Relaxed structures: PtAl2

Films of PtAl2 with (110) faces were cut to different thicknesses. Each has the bulk's composition, and bare surfaces. The in-plane lattice was held at the bulk's, and all atoms relaxed.

The (110) surface of PtAl2 (Fm-3m), 6.3 Å film, relaxed in PBE (Quantum ESPRESSO):
9
Lattice="5.9437 0 0 0 4.2028 0 0 0 17.2036" pbc="T T F"
Al 1.545 0 6.582
Al 4.399 0 6.582
Pt 2.972 2.101 6.573
Pt 0 0 8.602
Al 1.493 2.101 8.602
Al 4.45 2.101 8.602
Al 1.545 0 10.622
Al 4.399 0 10.622
Pt 2.972 2.101 10.631

The (110) surface of PtAl2 (Fm-3m), 10.5 Å film, relaxed in PBE (Quantum ESPRESSO):
15
Lattice="5.9437 0 0 0 4.2028 0 0 0 21.4073" pbc="T T F"
Al 1.57 0 6.605
Al 4.374 0 6.605
Pt 2.972 2.101 6.577
Pt 0 0 8.57
Al 1.491 2.101 8.626
Al 4.453 2.101 8.626
Al 1.471 0 10.704
Al 4.472 0 10.704
Pt 2.972 2.101 10.704
Pt 0 0 12.837
Al 1.491 2.101 12.781
Al 4.453 2.101 12.781
Al 1.57 0 14.802
Al 4.374 0 14.802
Pt 2.972 2.101 14.831
